Relaxed structures: LiVF3

The amount of Ti in LiVF3 was varied, by putting it in place of one V atom in cells of 40 and 20 atoms. In each cell the atoms and the lattice relaxed.

LiVF3 (R3c), spin-polarized, relaxed in PBEsol (VASP):
{"group": "R3c", "cell": {"a": 5.146, "c": 14.0}, "sites": [["F", "18b", 0.0033, 0.3132, 0.4132], ["Li", "6a", 0, 0, 0.2997], ["V", "6a", 0, 0, 0.0058]]}

Ti substituting for V in LiVF3 (R3c), 12.5% Ti, spin-polarized, relaxed in PBEsol (VASP):
{"group": "R3", "cell": {"a": 10.307, "c": 14.047}, "sites": [["F", "9b", 0.0007, 0.156, 0.0863], ["F", "9b", 0.0016, 0.6556, 0.0878], ["F", "9b", 0.0017, 0.3442, 0.5858], ["F", "9b", 0.0037, 0.8474, 0.5882], ["F", "9b", 0.0076, 0.1783, 0.417], ["F", "9b", 0.0116, 0.832, 0.9212], ["F", "9b", 0.1672, 0.6767, 0.9193], ["F", "9b", 0.1685, 0.4896, 0.4216], ["Li", "3a", 0, 0, 0.1997], ["Li", "3a", 0, 0, 0.704], ["Li", "9b", 0.0022, 0.5027, 0.6997], ["Li", "9b", 0.1667, 0.8319, 0.5344], ["Ti", "3a", 0, 0, 0.4915], ["V", "3a", 0, 0, 0.9944], ["V", "9b", 0.1669, 0.3338, 0.8279], ["V", "9b", 0.1674, 0.335, 0.3274]]}

Ti substituting for V in LiVF3 (R3c), 25% Ti, spin-polarized, relaxed in PBEsol (VASP):
20
Lattice="2.5801 4.4688 0 5.1601 0 0 0 -2.9792 -9.3998" pbc="T T T"
Li 2.58 -1.49 -8.863
F 0.814 -1.593 -8.165
F 3.374 0.092 -8.165
F 6.133 1.501 -8.165
V 5.16 0 -7.126
Li 2.58 1.49 -6.601
F 4.375 -1.405 -5.834
F 1.609 0.023 -5.834
F 4.336 1.382 -5.834
V 2.58 -1.49 -4.794
Li 5.16 0 -4.269
F 3.412 -0.114 -3.505
F 5.935 1.571 -3.505
F 3.553 3.012 -3.505
Ti 2.58 1.49 -2.464
Li 5.16 2.979 -1.817
F 1.792 0.1 -1.108
F 4.178 1.502 -1.108
F 6.931 2.867 -1.108
V 5.16 0 -0.073
